Relaxed structures: MgZnCl4

The amount of Ga in MgZnCl4 was varied, by putting it in place of one Zn atom in cells of 36 and 24 atoms. In each cell the atoms and the lattice relaxed.

Ga substituting for Zn in MgZnCl4 (C2/m), 16.7% Ga, spin-polarized, relaxed in PBE+D3(BJ) (VASP):
{"group": "C2/m", "cell": {"a": 15.651, "b": 10.807, "c": 11.879, "beta": 128.33}, "sites": [["Cl", "4i", 0.0623, 0, 0.1802], ["Cl", "4i", 0.0627, 0.5, 0.6795], ["Cl", "4i", 0.1849, 0.5, 0.067], ["Cl", "4i", 0.1942, 0, 0.5734], ["Cl", "8j", 0.0611, 0.3329, 0.1783], ["Cl", "8j", 0.0663, 0.175, 0.6865], ["Cl", "8j", 0.1843, 0.1654, 0.0671], ["Cl", "8j", 0.1856, 0.3332, 0.5674], ["Ga", "2c", 0, 0, 0.5], ["Mg", "4i", 0.2499, 0, 0.2511], ["Mg", "8j", 0.2478, 0.3321, 0.248], ["Zn", "2b", 0, 0.5, 0], ["Zn", "4g", 0, 0.1658, 0], ["Zn", "4h", 0, 0.3349, 0.5]]}

Ga substituting for Zn in MgZnCl4 (C2/m), 25% Ga, spin-polarized, relaxed in PBE+D3(BJ) (VASP):
{"group": "P-1", "cell": {"a": 8.042, "b": 8.044, "c": 9.522, "alpha": 114.74, "beta": 90.38, "gamma": 107.14}, "sites": [["Cl", "2i", 0.0221, 0.9405, 0.1533], ["Cl", "2i", 0.0985, 0.8073, 0.4757], ["Cl", "2i", 0.1513, 0.6903, 0.7739], ["Cl", "2i", 0.2159, 0.5605, 0.104], ["Cl", "2i", 0.2735, 0.441, 0.4032], ["Cl", "2i", 0.3449, 0.2978, 0.7125], ["Cl", "2i", 0.3925, 0.1781, 0.0256], ["Cl", "2i", 0.4764, 0.0573, 0.3457], ["Ga", "1e", 0.5, 0.5, 0], ["Mg", "2i", 0.1221, 0.2487, 0.1264], ["Mg", "2i", 0.3742, 0.7512, 0.3781], ["Zn", "1g", 0, 0.5, 0.5], ["Zn", "2i", 0.2493, 0.998, 0.7492]]}
